Crystal record: Ti2HgCd (Fm-3m)

Ti2HgCd was derived from Mn2HgZn (Fm-3m; itself made from MnZn by substitution) by replacing Zn by Cd, then replacing Mn by Ti.

Structure relaxed by PBE in the program VASP. Relaxed separately: the machine-learned potential MACE-MPA-0.

Computing times, on virtual CPUs of a shared server
Method | k-points | One run
PBE (VASP) | 11×11×11 | 91 s on 1 CPU
revTPSS (VASP) | 11×11×11 | 4.4 min on 2 CPUs
MACE-MPA-0 | n/a | under 1 s on 1 CPU
One run is the wall time to compute the 4-atom cell from scratch, at fixed geometry with those k-points, plus any analysis of its bands, orbitals and charges, which differs between methods.

A machine-learned potential finds that this structure, once disturbed, distorts and gains at least 40 meV per atom.

{"space_group": "Fm-3m (No. 225)", "abc_angstrom": [6.712, 6.712, 6.712], "angles": [90, 90, 90], "sites": [["Ti", "8c", 0.25, 0.25, 0.25], ["Cd", "4b", 0, 0, 0.5], ["Hg", "4a", 0, 0, 0]]}

At 0 K, PBE finds no imaginary vibration at the zone centre, though MACE-MPA-0 finds almost no stiffness against one strain. In PBE it is unstable against its elements.

Method | Formation energy (eV/atom) | Volume per atom (Å³) | Highest TO phonon at Γ (cm⁻¹)
PBE | 0.054 | 18.90 | 197
MACE-MPA-0 | 0.059 | 18.99 | 172

It has no band gap in PBE.